Relaxed structures: Pb3SnTi2O9

One point defect at a time was put into Pb3SnTi2O9: O vacancy (site 2 of 6); Pb vacancy (3-fold site). The perfect cell has 45 atoms. Its lattice was held, and the atoms relaxed.

Pb3SnTi2O9 (P1), relaxed in r2SCAN:
45
Lattice="-2.8065 6.8197 4.9625 5.6131 6.9431 -0.0524 -2.8065 7.0665 -5.0674" pbc="T T T"
Pb 2.806 13.939 -4.66
O 1.412 11.631 -4.327
O -2.807 9.334 -3.443
Sn 0 12.7 -3.256
Pb -0.001 9.227 -2.935
O -1.468 7.019 -2.569
O 1.468 13.962 -2.622
O 0.002 4.462 -1.684
O 0.002 11.405 -1.736
Ti -2.807 7.968 -1.428
Ti 2.806 7.968 -1.428
Pb -2.809 11.298 -1.393
Pb 2.804 11.298 -1.393
O -1.415 16.151 -0.962
O 1.416 16.151 -0.962
O -1.415 9.208 -0.91
O 1.416 9.208 -0.91
O 4.198 9.208 -0.91
O -2.806 13.813 -0.054
O 2.807 13.813 -0.054
O 2.807 6.87 -0.001
Ti -0.001 17.26 0.098
Ti -0.001 3.374 0.203
Ti -0.001 10.317 0.15
Pb 0 6.872 0.408
Pb 0 13.815 0.355
O -1.395 4.564 0.74
O 1.396 4.563 0.741
O -4.217 11.507 0.688
O -1.395 11.508 0.688
O 1.396 11.507 0.688
O 0 16.154 1.519
O 0 9.211 1.572
Sn -2.807 12.577 1.759
Sn 2.806 12.577 1.759
Pb -2.807 9.103 2.08
Pb 2.806 9.103 2.08
O -1.339 6.896 2.446
O 1.339 6.896 2.446
O -1.339 13.839 2.393
O 1.339 13.839 2.393
O 2.809 11.282 3.278
Ti 0 7.845 3.587
Pb -0.002 11.174 3.622
O -1.391 9.084 4.105

Pb3SnTi2O9 (started in P1), relaxed in LDA (doubtful: it relaxed to a cell whose proportions differ from the given one's by over 8%):
{"group": "Cm", "cell": {"a": 9.797, "b": 5.554, "c": 6.842, "beta": 90.99}, "sites": [["O", "2a", 0.1612, 0, 0.3642], ["O", "2a", 0.3284, 0.5, 0.6703], ["O", "2a", 0.4974, 0, 0.0136], ["O", "4b", 0.08, 0.2499, 0.6779], ["O", "4b", 0.2514, 0.261, 0.9958], ["O", "4b", 0.4213, 0.2525, 0.3419], ["Pb", "2a", 0.1324, 0.5, 0.3715], ["Pb", "2a", 0.2902, 0, 0.6814], ["Pb", "2a", 0.46, 0.5, 0.01], ["Sn", "2a", 0.3163, 0, 0.1808], ["Ti", "2a", 0.141, 0.5, 0.8513], ["Ti", "2a", 0.4775, 0.5, 0.516]]}

A neutral O vacancy (site 2 of 6) in Pb3SnTi2O9 (P1), 45-atom cell, relaxed in r2SCAN:
44
Lattice="-2.8065 6.8197 4.9625 5.6131 6.9431 -0.0524 -2.8065 7.0665 -5.0674" pbc="T T T"
Pb -2.653 6.921 -4.609
O 1.343 11.528 -4.278
O -2.807 9.271 -3.385
Sn -0.019 12.726 -3.296
Pb 0.091 9.384 -2.995
O 1.37 13.991 -2.611
O -1.591 6.851 -2.501
O -0.152 4.409 -1.652
O -0.12 11.393 -1.744
Ti -2.758 8.021 -1.509
Pb 3.103 11.551 -1.506
Ti 2.932 8.082 -1.414
Pb -2.723 11.47 -1.294
O 1.33 9.077 -0.978
O -1.459 16.131 -0.974
O -1.44 9.136 -0.914
O 1.321 16.117 -0.924
O 4.197 9.153 -0.82
O 2.743 6.827 -0.064
O -2.91 13.775 -0.136
O 2.672 13.788 -0.083
Ti 0.062 10.331 0.114
Ti 0.073 17.238 0.143
Pb 0.194 13.96 0.158
Ti 0.053 3.364 0.253
Pb 0.027 6.978 0.415
O -1.48 11.318 0.692
O 1.351 11.462 0.733
O -1.442 4.514 0.755
O 1.367 4.526 0.795
O -4.279 11.451 0.776
O -0.037 9.153 1.541
O -0.079 16.022 1.554
Sn 2.781 12.593 1.733
Pb -2.614 9.262 1.974
Sn -2.455 12.782 1.991
Pb 2.88 9.104 2.062
O -1.412 6.919 2.419
O 1.283 6.863 2.433
O 1.153 13.732 2.36
O 2.683 11.333 3.322
Ti -0.029 7.881 3.566
Pb 0.237 11.231 3.611
O -1.445 9.084 4.11

A neutral O vacancy (site 2 of 6) in Pb3SnTi2O9 (P1), 45-atom cell, relaxed in LDA (doubtful: it relaxed to a cell whose proportions differ from the given one's by over 8%):
44
Lattice="-2.7772 6.7575 4.8979 5.5544 6.842 0.0001 -2.7772 6.9266 -4.8977" pbc="T T T"
Pb -2.567 6.883 -4.548
O 1.309 11.272 -4.057
O -2.803 9.057 -3.188
Sn -0.015 12.533 -3.143
Pb 0.147 9.251 -2.953
O -1.574 6.719 -2.387
O 1.328 13.767 -2.391
O -0.119 11.206 -1.575
O -0.146 4.313 -1.532
Ti -2.704 7.97 -1.49
Ti 2.893 7.987 -1.388
Pb 3.042 11.468 -1.441
Pb -2.664 11.41 -1.236
O 1.289 8.92 -0.844
O -1.402 8.972 -0.758
O -1.423 15.859 -0.784
O 4.156 8.966 -0.698
O 1.318 15.873 -0.744
O 2.645 6.685 -0.045
O -2.901 13.553 -0.011
O 2.638 13.556 0.003
Pb 0.217 13.788 0.15
Ti 0.046 3.348 0.217
Ti 0.067 10.173 0.167
Ti 0.094 17.018 0.244
Pb 0.027 6.924 0.398
O -1.446 4.382 0.823
O -1.475 11.128 0.787
O 1.339 11.249 0.849
O 1.346 4.425 0.854
O -4.227 11.283 0.9
O -0.048 8.989 1.653
O -0.101 15.763 1.688
Sn 2.751 12.436 1.774
Pb -2.577 9.154 1.921
Pb 2.916 9.04 2.001
Sn -2.413 12.648 2.003
O 1.106 13.489 2.433
O 1.23 6.714 2.473
O -1.42 6.83 2.461
O 2.662 11.171 3.38
Ti 0.001 7.856 3.496
Pb 0.228 11.186 3.565
O -1.443 8.95 4.134

A neutral O vacancy (site 2 of 6) in Pb3SnTi2O9 (P1), 45-atom cell, relaxed in r2SCAN+rVV10:
44
Lattice="-2.8013 6.8119 4.9409 5.6027 6.9102 -0.018 -2.8013 7.0086 -4.9769" pbc="T T T"
Pb -2.624 6.918 -4.577
O 1.322 11.418 -4.153
O -2.82 9.177 -3.274
Sn -0.017 12.659 -3.208
Pb 0.129 9.342 -2.972
O 1.363 13.899 -2.494
O -1.575 6.8 -2.441
O -0.145 4.38 -1.589
O -0.12 11.333 -1.643
Ti -2.736 8.017 -1.496
Pb 3.086 11.543 -1.474
Ti 2.92 8.054 -1.401
Pb -2.702 11.475 -1.252
O 1.312 9.028 -0.893
O -1.455 16.034 -0.861
O -1.434 9.081 -0.822
O 4.185 9.084 -0.754
O 1.316 16.024 -0.818
O 2.704 6.774 -0.043
O -2.912 13.694 -0.043
O 2.669 13.703 -0.024
Ti 0.047 3.368 0.243
Ti 0.066 10.283 0.154
Pb 0.211 13.905 0.165
Ti 0.08 17.171 0.206
Pb 0.028 6.973 0.415
O -1.451 4.458 0.798
O 1.356 4.488 0.837
O -1.486 11.265 0.763
O 1.347 11.387 0.813
O -4.276 11.387 0.851
O -0.048 9.095 1.612
O -0.098 15.927 1.644
Sn 2.779 12.549 1.768
Pb 2.908 9.092 2.031
Pb -2.61 9.243 1.956
Sn -2.427 12.766 2.021
O 1.149 13.651 2.417
O 1.269 6.81 2.465
O -1.414 6.881 2.455
O 2.68 11.281 3.365
Ti -0.017 7.889 3.546
Pb 0.233 11.238 3.595
O -1.452 9.042 4.137

A neutral Pb vacancy (3-fold site) in Pb3SnTi2O9 (P1), 45-atom cell, relaxed in r2SCAN:
44
Lattice="-2.8065 6.8197 4.9625 5.6131 6.9431 -0.0524 -2.8065 7.0665 -5.0674" pbc="T T T"
O 1.363 11.553 -4.358
O -2.796 9.446 -3.303
Sn 0.054 12.721 -3.336
Pb 0.09 9.236 -2.959
O 1.243 14.205 -2.592
O -1.474 6.965 -2.409
O -0.091 11.435 -1.791
O -0.063 4.475 -1.733
Ti -2.72 7.963 -1.515
Ti 2.83 7.976 -1.412
Pb -2.682 11.238 -1.445
Pb 2.979 11.358 -1.444
O 1.427 9.271 -0.989
O 1.32 16.201 -0.978
O -1.433 9.245 -0.866
O 4.196 9.246 -0.883
O -1.465 16.048 -0.862
O 2.759 13.892 -0.057
O 2.697 6.939 0.029
O -2.832 13.757 -0.015
Ti 0.108 10.382 0.095
Ti 0.052 17.296 0.17
Ti -0.011 3.277 0.26
Pb 0.043 6.738 0.311
Pb 0.034 13.81 0.356
O 1.396 11.644 0.538
O -1.387 4.615 0.676
O 1.344 4.629 0.712
O -4.184 11.434 0.695
O -1.332 11.459 0.753
O 0.452 9.309 1.584
O 0.077 16.152 1.572
Sn -2.834 12.599 1.713
Sn 2.809 12.574 1.712
Pb -2.879 9.114 2.071
Pb 2.61 8.86 2.435
O 1.345 13.801 2.43
O -1.363 13.859 2.409
O -1.329 6.861 2.453
O 1.357 6.939 2.455
O 2.654 11.029 3.028
Pb -0.014 11.15 3.591
Ti -0.148 7.758 3.666
O -1.396 9.109 4.113

A neutral Pb vacancy (3-fold site) in Pb3SnTi2O9 (P1), 45-atom cell, relaxed in LDA (doubtful: it relaxed to a cell whose proportions differ from the given one's by over 8%):
44
Lattice="-2.7772 6.7575 4.8979 5.5544 6.842 0.0001 -2.7772 6.9266 -4.8977" pbc="T T T"
O 1.345 11.318 -4.152
Sn 0.057 12.512 -3.168
O -2.723 9.262 -3.113
Pb 0.083 9.069 -2.876
O 1.416 6.937 -2.449
O 1.243 13.98 -2.423
O -1.45 6.86 -2.306
O -0.062 4.386 -1.619
O -0.114 11.239 -1.632
Ti -2.695 7.873 -1.448
Ti 2.808 7.881 -1.359
Pb -2.657 11.094 -1.347
Pb 2.933 11.19 -1.324
O 1.398 9.128 -0.872
O 4.153 9.104 -0.758
O 1.329 15.956 -0.829
O -1.407 9.093 -0.717
O -1.4 15.782 -0.679
O -2.797 13.552 0.045
O 2.707 13.681 0.047
O 2.661 6.821 0.062
Ti 0.087 10.208 0.159
Ti 0.002 3.233 0.26
Pb 0.046 6.653 0.305
Ti 0.039 17.026 0.279
Pb 0.029 13.607 0.4
O 1.379 11.451 0.627
O -1.362 4.541 0.722
O 1.327 4.56 0.733
O -4.142 11.256 0.763
O -1.317 11.292 0.85
O 0.405 9.16 1.696
O 0.084 15.898 1.702
Sn -2.81 12.431 1.758
Sn 2.781 12.417 1.77
Pb -2.847 8.992 2.038
O -1.32 6.832 2.415
O 1.342 6.843 2.447
Pb 2.592 8.766 2.398
O 1.322 13.621 2.488
O 2.61 10.9 3.095
Pb -0.032 11.064 3.546
Ti -0.12 7.722 3.582
O -1.368 9.032 4.088

A neutral Pb vacancy (3-fold site) in Pb3SnTi2O9 (P1), 45-atom cell, relaxed in r2SCAN+rVV10:
44
Lattice="-2.8013 6.8119 4.9409 5.6027 6.9102 -0.018 -2.8013 7.0086 -4.9769" pbc="T T T"
O 1.363 11.472 -4.24
O -2.775 9.366 -3.198
Sn 0.054 12.647 -3.239
Pb 0.1 9.171 -2.92
O 1.431 6.999 -2.493
O 1.244 14.128 -2.5
O -1.468 6.922 -2.354
O -0.058 4.445 -1.664
O -0.09 11.37 -1.69
Ti -2.714 7.939 -1.482
Ti 2.834 7.951 -1.378
Pb -2.68 11.198 -1.394
Pb 2.959 11.312 -1.374
O 1.417 9.221 -0.919
O 1.326 16.113 -0.882
O -1.427 9.19 -0.781
O 4.189 9.196 -0.81
O -1.438 15.957 -0.749
O -2.83 13.69 0.035
O 2.738 13.814 0.009
O 2.684 6.899 0.058
Ti 0.099 10.325 0.136
Ti 0.045 17.215 0.242
Ti -0.008 3.263 0.262
Pb 0.045 6.718 0.307
Pb 0.035 13.748 0.386
O 1.392 11.572 0.61
O -1.385 4.585 0.711
O 1.343 4.602 0.739
O -4.176 11.376 0.747
O -1.333 11.398 0.822
O 0.435 9.248 1.654
O 0.075 16.067 1.657
Sn -2.83 12.549 1.751
Sn 2.805 12.531 1.758
Pb -2.868 9.084 2.054
O -1.332 6.863 2.444
Pb 2.606 8.839 2.43
O 1.359 6.904 2.473
O 1.34 13.743 2.481
O 2.651 10.995 3.08
Ti -0.136 7.764 3.632
Pb -0.031 11.15 3.577
O -1.387 9.101 4.107
